Relaxed structures: YFePdSi2

Films of YFePdSi2 with (100) faces were cut to different thicknesses. Each has the bulk's composition, and bare surfaces. The in-plane lattice was held at the bulk's, and all atoms relaxed.

The (100) surface of YFePdSi2 (I-4m2), 5.9 Å film, spin-polarized, relaxed in PBEsol (doubtful):
15
Lattice="3.9491 0 0 0 9.8986 0 0 0 16.9492" pbc="T T F"
Si 1.975 1.284 6.331
Si 1.975 8.71 6.51
Fe 0 2.42 6.608
Y 1.975 4.881 6.583
Pd 0 7.458 6.554
Y 0 0.038 8.475
Pd 1.975 2.422 8.475
Si 0 3.76 8.475
Si 0 6.144 8.475
Fe 1.975 7.421 8.475
Fe 0 2.42 10.342
Y 1.975 4.881 10.366
Pd 0 7.458 10.395
Si 1.975 8.71 10.439
Si 1.975 1.284 10.618

The (100) surface of YFePdSi2 (I-4m2), 7.9 Å film, spin-polarized, relaxed in PBEsol:
20
Lattice="3.9491 0 0 0 9.8986 0 0 0 18.9237" pbc="T T F"
Si 1.975 1.399 6.375
Pd 0 7.484 6.472
Si 1.975 8.746 6.475
Y 1.975 4.75 6.617
Fe 0 2.475 6.704
Fe 1.975 7.376 8.342
Y 0 0.049 8.39
Si 0 6.119 8.365
Pd 1.975 2.439 8.604
Si 0 3.706 8.63
Pd 0 7.388 10.32
Si 1.975 8.655 10.294
Y 1.975 4.999 10.534
Si 1.975 1.17 10.558
Fe 0 2.427 10.582
Fe 1.975 7.424 12.22
Y 0 9.7 12.307
Si 0 3.797 12.448
Pd 1.975 2.534 12.452
Si 0 6.348 12.549

The (100) surface of YFePdSi2 (I-4m2), 9.9 Å film, spin-polarized, relaxed in PBEsol:
25
Lattice="3.9491 0 0 0 9.8986 0 0 0 20.8983" pbc="T T F"
Si 1.975 1.331 6.321
Pd 0 7.468 6.54
Si 1.975 8.713 6.493
Fe 0 2.465 6.618
Y 1.975 4.876 6.598
Y 0 0.01 8.416
Si 0 6.156 8.449
Fe 1.975 7.408 8.45
Pd 1.975 2.443 8.495
Si 0 3.734 8.54
Si 1.975 1.17 10.449
Fe 0 2.427 10.449
Y 1.975 4.954 10.449
Pd 0 7.409 10.449
Si 1.975 8.661 10.449
Pd 1.975 2.443 12.404
Si 0 3.734 12.358
Si 0 6.156 12.45
Fe 1.975 7.408 12.448
Y 0 0.01 12.483
Fe 0 2.465 14.28
Y 1.975 4.876 14.3
Pd 0 7.468 14.358
Si 1.975 8.713 14.405
Si 1.975 1.331 14.577

The (100) surface of YFePdSi2 (I-4m2), 11.8 Å film, spin-polarized, relaxed in PBEsol:
30
Lattice="3.9491 0 0 0 9.8986 0 0 0 22.8729" pbc="T T F"
Si 1.975 1.382 6.33
Pd 0 7.486 6.516
Si 1.975 8.741 6.508
Fe 0 2.483 6.642
Y 1.975 4.82 6.582
Y 0 0.04 8.403
Si 0 6.139 8.407
Fe 1.975 7.396 8.414
Pd 1.975 2.449 8.533
Si 0 3.725 8.565
Pd 0 7.402 10.395
Si 1.975 8.663 10.402
Si 1.975 1.192 10.481
Fe 0 2.443 10.512
Y 1.975 4.93 10.47
Si 0 6.141 12.392
Fe 1.975 7.392 12.361
Y 0 9.879 12.403
Pd 1.975 2.453 12.478
Si 0 3.714 12.471
Pd 0 7.398 14.34
Si 1.975 8.675 14.308
Si 1.975 1.19 14.465
Fe 0 2.447 14.459
Y 1.975 4.989 14.47
Fe 1.975 7.432 16.231
Y 0 9.769 16.291
Pd 1.975 2.537 16.357
Si 0 3.792 16.364
Si 0 6.331 16.543
